Relaxed structures: Hf5Ti2C7

In Hf5Ti2C7, one C atom in 14 (site 2 of 4) was replaced by B, O or P. All runs used one cell of 28 atoms, in which the atoms and the lattice relaxed.

B substituting for C (site 2 of 4) in Hf5Ti2C7 (P-1), 1 in 14, relaxed in r2SCAN:
28
Lattice="0.0009 -6.4642 -0.0015 -7.0521 -1.6151 -0.0007 2.9686 3.23 -7.3359" pbc="T T T"
Hf 2.937 -1.614 -7.322
Hf -4.076 -0.004 -7.335
C 0.752 -1.615 -6.813
C 0.749 1.611 -6.81
Hf -1.493 -1.595 -6.217
Hf -1.491 1.593 -6.219
C -3.704 -4.852 -5.704
C -3.704 -1.613 -5.707
Hf 1.11 -3.24 -5.225
Hf 1.119 0.005 -5.218
C -1.148 -0.002 -4.652
C -1.145 -3.233 -4.633
Ti -3.306 -3.238 -4.192
Ti -3.33 0.004 -4.185
C 1.484 -1.617 -3.665
C 1.486 1.615 -3.676
Ti -0.764 -4.835 -3.141
Ti -0.774 -1.63 -3.143
C -2.931 -4.844 -2.703
C -2.932 -1.62 -2.699
Hf -5.201 -4.828 -2.15
Hf -5.2 -1.636 -2.151
C -0.391 -3.229 -1.637
C -0.39 -0.003 -1.632
Hf -2.552 -6.468 -1.108
Hf -2.597 -3.229 -1.089
B -4.819 -6.463 -0.522
C -4.824 -3.232 -0.522

B substituting for C (site 2 of 4) in Hf5Ti2C7 (P-1), 1 in 14, relaxed in PBEsol:
28
Lattice="0 -6.4166 -0.0017 -6.9982 -1.6041 -0.0016 2.9454 3.2063 -7.2796" pbc="T T T"
Hf 2.912 -1.602 -7.266
Hf -4.046 -0.005 -7.279
C 0.741 -1.604 -6.762
C 0.74 1.6 -6.76
Hf -1.483 -1.583 -6.166
Hf -1.48 1.579 -6.167
C -3.678 -4.816 -5.658
C -3.677 -1.603 -5.659
Hf 1.095 -3.216 -5.187
Hf 1.105 0.004 -5.18
C -1.138 -3.209 -4.595
C -1.139 -0.002 -4.61
Ti -3.288 -3.214 -4.161
Ti -3.311 0.003 -4.153
C 1.472 -1.606 -3.638
C 1.474 1.604 -3.646
Ti -0.751 -4.801 -3.118
Ti -0.762 -1.617 -3.12
C -2.91 -4.81 -2.686
C -2.911 -1.608 -2.683
Hf -5.158 -4.792 -2.135
Hf -5.157 -1.626 -2.135
C -0.385 -3.206 -1.627
C -0.384 -0.002 -1.624
Hf -2.531 -6.421 -1.103
Hf -2.576 -3.206 -1.085
B -4.781 -6.416 -0.518
C -4.787 -3.209 -0.518

B substituting for C (site 2 of 4) in Hf5Ti2C7 (P-1), 1 in 14, relaxed in HISS:
28
Lattice="0.0016 -6.4372 -0.0002 -7.0334 -1.6076 0.0022 2.9631 3.2177 -7.3167" pbc="T T T"
Hf 2.931 -1.606 -7.3
Hf -4.062 -0.001 -7.312
C 0.752 -1.607 -6.794
C 0.751 1.606 -6.792
Hf -1.486 -1.586 -6.193
Hf -1.484 1.587 -6.196
C -3.689 -4.83 -5.675
C -3.689 -1.605 -5.679
Hf 1.11 -3.227 -5.21
Hf 1.118 0.006 -5.204
C -1.146 -3.218 -4.604
C -1.149 -0.001 -4.626
Ti -3.291 -3.224 -4.179
Ti -3.317 0.006 -4.173
C 1.481 -1.61 -3.655
C 1.484 1.609 -3.667
Ti -0.764 -4.812 -3.128
Ti -0.774 -1.624 -3.131
C -2.915 -4.823 -2.708
C -2.918 -1.613 -2.703
Hf -5.187 -4.806 -2.144
Hf -5.186 -1.629 -2.146
C -0.393 -3.215 -1.643
C -0.391 -0.002 -1.637
Hf -2.544 -6.441 -1.105
Hf -2.591 -3.216 -1.085
B -4.805 -6.435 -0.517
C -4.811 -3.218 -0.517

B substituting for C (site 2 of 4) in Hf5Ti2C7 (P-1), 1 in 14, relaxed in HSE06:
28
Lattice="0.0015 -6.4529 -0.0012 -7.0463 -1.6116 0.0007 2.9673 3.2244 -7.3285" pbc="T T T"
Hf 2.935 -1.611 -7.313
Hf -4.071 -0.003 -7.326
C 0.752 -1.612 -6.806
C 0.75 1.609 -6.803
Hf -1.491 -1.591 -6.205
Hf -1.488 1.589 -6.208
C -3.698 -4.843 -5.688
C -3.698 -1.61 -5.691
Hf 1.109 -3.235 -5.22
Hf 1.118 0.005 -5.213
C -1.148 -3.227 -4.616
C -1.151 -0.001 -4.636
Ti -3.3 -3.232 -4.187
Ti -3.326 0.005 -4.18
C 1.483 -1.615 -3.661
C 1.486 1.613 -3.672
Ti -0.763 -4.825 -3.136
Ti -0.773 -1.628 -3.138
C -2.923 -4.835 -2.711
C -2.925 -1.617 -2.706
Hf -5.195 -4.818 -2.149
Hf -5.195 -1.634 -2.15
C -0.392 -3.224 -1.645
C -0.391 -0.002 -1.639
Hf -2.548 -6.457 -1.109
Hf -2.595 -3.224 -1.089
B -4.814 -6.451 -0.519
C -4.82 -3.226 -0.519

O substituting for C (site 2 of 4) in Hf5Ti2C7 (P-1), 1 in 14, relaxed in r2SCAN:
28
Lattice="-0.0009 -6.4503 0.0003 -7.0262 -1.6135 -0.0036 2.9549 3.2259 -7.3055" pbc="T T T"
Hf 2.917 -1.607 -7.29
Hf -4.065 -0.005 -7.304
C 0.733 -1.624 -6.794
C 0.717 1.625 -6.789
Hf -1.485 -1.579 -6.177
Hf -1.482 1.578 -6.176
C -3.682 -4.82 -5.699
C -3.689 -1.632 -5.71
Hf 1.1 -3.227 -5.207
Hf 1.11 0.004 -5.193
C -1.153 -3.219 -4.637
C -1.142 -0.006 -4.647
Ti -3.301 -3.232 -4.197
Ti -3.317 0.007 -4.148
C -5.553 -3.223 -3.639
C -5.535 -0.003 -3.643
Ti -0.75 -4.831 -3.114
Ti -0.769 -1.621 -3.142
C -2.94 -4.854 -2.674
C -2.931 -1.597 -2.668
Hf -5.187 -4.805 -2.156
Hf -5.187 -1.645 -2.156
C -0.367 -3.241 -1.623
C -0.377 0.016 -1.614
Hf -2.537 -6.455 -1.106
Hf -2.588 -3.221 -1.091
O -4.811 -6.451 -0.519
C -4.808 -3.226 -0.521

O substituting for C (site 2 of 4) in Hf5Ti2C7 (P-1), 1 in 14, relaxed in PBEsol:
28
Lattice="-0.0008 -6.4041 0.0006 -6.9767 -1.6019 -0.0043 2.9332 3.2031 -7.2504" pbc="T T T"
Hf -4.039 -0.003 -7.251
Hf 2.901 -1.596 -7.238
C 0.725 -1.611 -6.744
C 0.711 1.612 -6.74
Hf -1.476 -1.571 -6.132
Hf -1.474 1.572 -6.133
C -3.66 -4.788 -5.65
C -3.666 -1.617 -5.659
Hf 1.089 -3.202 -5.167
Hf 1.095 0.003 -5.156
C -1.145 -3.197 -4.594
C -1.135 -0.004 -4.602
Ti -3.288 -3.207 -4.161
Ti -3.297 0.005 -4.122
C -5.513 -3.2 -3.616
C -5.499 -0.003 -3.618
Ti -0.741 -4.799 -3.095
Ti -0.754 -1.607 -3.117
C -2.918 -4.817 -2.661
C -2.909 -1.587 -2.656
Hf -5.146 -4.775 -2.134
Hf -5.146 -1.63 -2.135
C -0.364 -3.216 -1.613
C -0.373 0.014 -1.607
Hf -2.526 -6.408 -1.098
Hf -2.568 -3.199 -1.085
O -4.776 -6.405 -0.514
C -4.772 -3.203 -0.516

O substituting for C (site 2 of 4) in Hf5Ti2C7 (P-1), 1 in 14, relaxed in HISS:
28
Lattice="-0.0007 -6.4233 -0.0001 -7.002 -1.6066 -0.0017 2.9468 3.2119 -7.2791" pbc="T T T"
Hf 2.906 -1.601 -7.263
Hf -4.048 -0.005 -7.275
C 0.73 -1.618 -6.771
C 0.716 1.619 -6.765
Hf -1.478 -1.571 -6.151
Hf -1.475 1.57 -6.15
C -3.665 -4.798 -5.668
C -3.673 -1.627 -5.681
Hf 1.098 -3.215 -5.188
Hf 1.108 0.005 -5.175
C -1.154 -3.205 -4.607
C -1.141 -0.007 -4.616
Ti -3.285 -3.221 -4.182
Ti -3.303 0.009 -4.131
C -5.534 -3.209 -3.624
C -5.512 -0.003 -3.626
Ti -0.749 -4.809 -3.101
Ti -0.769 -1.616 -3.129
C -2.924 -4.835 -2.677
C -2.915 -1.589 -2.67
Hf -5.168 -4.784 -2.148
Hf -5.167 -1.64 -2.148
C -0.368 -3.229 -1.627
C -0.377 0.017 -1.617
Hf -2.526 -6.428 -1.104
Hf -2.58 -3.208 -1.088
O -4.794 -6.424 -0.514
C -4.791 -3.212 -0.516

O substituting for C (site 2 of 4) in Hf5Ti2C7 (P-1), 1 in 14, relaxed in HSE06:
28
Lattice="-0.0009 -6.4393 0.0001 -7.0177 -1.6109 -0.0025 2.9526 3.2202 -7.2948" pbc="T T T"
Hf 2.914 -1.605 -7.279
Hf -4.058 -0.005 -7.292
C 0.732 -1.622 -6.785
C 0.717 1.623 -6.78
Hf -1.482 -1.576 -6.165
Hf -1.479 1.575 -6.165
C -3.675 -4.811 -5.681
C -3.683 -1.631 -5.694
Hf 1.099 -3.222 -5.2
Hf 1.108 0.004 -5.186
C -1.156 -3.213 -4.618
C -1.143 -0.006 -4.628
Ti -3.296 -3.228 -4.191
Ti -3.312 0.008 -4.141
C -5.546 -3.217 -3.633
C -5.526 -0.004 -3.636
Ti -0.749 -4.822 -3.108
Ti -0.768 -1.619 -3.136
C -2.932 -4.846 -2.682
C -2.922 -1.594 -2.675
Hf -5.179 -4.797 -2.151
Hf -5.178 -1.643 -2.152
C -0.369 -3.237 -1.629
C -0.377 0.016 -1.62
Hf -2.534 -6.444 -1.106
Hf -2.585 -3.216 -1.091
O -4.806 -6.44 -0.516
C -4.802 -3.22 -0.518

P substituting for C (site 2 of 4) in Hf5Ti2C7 (P-1), 1 in 14, relaxed in r2SCAN:
28
Lattice="0.0005 -6.5171 0.0005 -7.1099 -1.6287 0.0008 2.9941 3.2589 -7.4011" pbc="T T T"
Hf 2.886 -1.619 -7.36
Hf -4.104 -0.004 -7.397
C 0.737 -1.622 -6.863
C 0.76 1.625 -6.876
Hf -1.501 -1.554 -6.198
Hf -1.496 1.557 -6.202
C -3.737 -4.892 -5.75
C -3.737 -1.622 -5.753
Hf 1.118 -3.271 -5.282
Hf 1.133 0.015 -5.271
C -1.155 -3.258 -4.667
C -1.147 0.001 -4.653
Ti -3.328 -3.264 -4.227
Ti -3.368 0.007 -4.216
C 1.489 -1.631 -3.739
C 1.501 1.632 -3.716
Ti -0.768 -4.865 -3.161
Ti -0.785 -1.655 -3.168
C -2.954 -4.882 -2.724
C -2.951 -1.637 -2.722
Hf -5.26 -4.818 -2.232
Hf -5.253 -1.7 -2.233
C -0.363 -0.005 -1.652
C -0.395 -3.254 -1.646
Hf -2.492 -6.528 -1.151
Hf -2.624 -3.253 -1.096
P -4.85 -6.516 -0.52
C -4.866 -3.258 -0.524

P substituting for C (site 2 of 4) in Hf5Ti2C7 (P-1), 1 in 14, relaxed in PBEsol:
28
Lattice="0.0016 -6.4686 0.0007 -7.0558 -1.6154 0.0003 2.9703 3.2344 -7.3431" pbc="T T T"
Hf 2.865 -1.608 -7.304
Hf -4.074 -0.002 -7.339
C 0.724 -1.611 -6.812
C 0.75 1.613 -6.825
Hf -1.485 1.546 -6.151
Hf -1.491 -1.542 -6.147
C -3.71 -4.854 -5.702
C -3.711 -1.61 -5.703
Hf 1.103 -3.246 -5.242
Hf 1.118 0.014 -5.232
C -1.145 -3.234 -4.627
C -1.138 0.001 -4.606
Ti -3.311 -3.238 -4.196
Ti -3.347 0.007 -4.183
C 1.476 -1.619 -3.713
C 1.487 1.619 -3.685
Ti -0.753 -4.83 -3.137
Ti -0.768 -1.64 -3.143
C -2.932 -4.845 -2.707
C -2.929 -1.624 -2.707
Hf -5.214 -4.781 -2.212
Hf -5.206 -1.686 -2.214
C -0.389 -3.23 -1.635
C -0.355 -0.004 -1.644
Hf -2.473 -6.478 -1.144
Hf -2.602 -3.23 -1.092
P -4.811 -6.467 -0.514
C -4.827 -3.233 -0.519

P substituting for C (site 2 of 4) in Hf5Ti2C7 (P-1), 1 in 14, relaxed in HISS:
28
Lattice="-0.0006 -6.4917 -0.0005 -7.0867 -1.6236 0.0025 2.9869 3.2456 -7.3755" pbc="T T T"
Hf -4.087 -0.006 -7.37
Hf 2.877 -1.613 -7.334
C 0.759 1.618 -6.853
C 0.736 -1.617 -6.842
Hf -1.495 -1.548 -6.173
Hf -1.488 1.548 -6.176
C -3.72 -4.874 -5.72
C -3.72 -1.619 -5.724
Hf 1.115 -3.259 -5.265
Hf 1.132 0.014 -5.253
C -1.157 -3.246 -4.637
C -1.147 0 -4.626
Ti -3.311 -3.254 -4.214
Ti -3.354 0.007 -4.2
C 1.485 -1.624 -3.725
C 1.5 1.625 -3.702
Ti -0.787 -1.65 -3.155
Ti -0.769 -4.844 -3.148
C -2.939 -4.864 -2.729
C -2.935 -1.631 -2.725
Hf -5.244 -4.8 -2.225
Hf -5.236 -1.695 -2.226
C -0.397 -3.243 -1.651
C -0.364 -0.004 -1.655
Hf -2.484 -6.503 -1.15
Hf -2.617 -3.241 -1.092
P -4.835 -6.492 -0.516
C -4.85 -3.246 -0.519

P substituting for C (site 2 of 4) in Hf5Ti2C7 (P-1), 1 in 14, relaxed in HSE06:
28
Lattice="-0.0001 -6.5056 0.0002 -7.1022 -1.6265 0.002 2.9925 3.2531 -7.3916" pbc="T T T"
Hf 2.883 -1.616 -7.35
Hf -4.097 -0.004 -7.386
C 0.736 -1.62 -6.856
C 0.759 1.622 -6.868
Hf -1.499 -1.551 -6.186
Hf -1.492 1.553 -6.19
C -3.73 -4.883 -5.733
C -3.73 -1.621 -5.737
Hf 1.116 -3.265 -5.276
Hf 1.132 0.014 -5.265
C -1.158 -3.253 -4.649
C -1.149 0 -4.636
Ti -3.322 -3.259 -4.222
Ti -3.364 0.007 -4.21
C 1.487 -1.628 -3.735
C 1.501 1.629 -3.711
Ti -0.768 -4.855 -3.156
Ti -0.785 -1.652 -3.162
C -2.947 -4.874 -2.732
C -2.944 -1.634 -2.73
Hf -5.253 -4.81 -2.229
Hf -5.246 -1.698 -2.23
C -0.396 -3.249 -1.653
C -0.363 -0.004 -1.658
Hf -2.489 -6.516 -1.152
Hf -2.622 -3.248 -1.096
P -4.845 -6.505 -0.517
C -4.861 -3.253 -0.521
